Relaxed structures: Pb5S4Te

In Pb5S4Te, every Pb atom was replaced by Mg, Cd or Sn. Each began in the structure of Pb5S4Te, and the atoms and the lattice relaxed within its symmetry.

Sn5S4Te (I4/m), held on the lattice of Pb5S4Te, relaxed in PBEsol (GPAW):
{"group": "I4/m", "cell": {"a": 9.485, "c": 6.04}, "sites": [["S", "8h", 0.1121, 0.7132, 0], ["Sn", "2a", 0, 0, 0], ["Sn", "8h", 0.1206, 0.6901, 0.5], ["Te", "2b", 0, 0, 0.5]]}
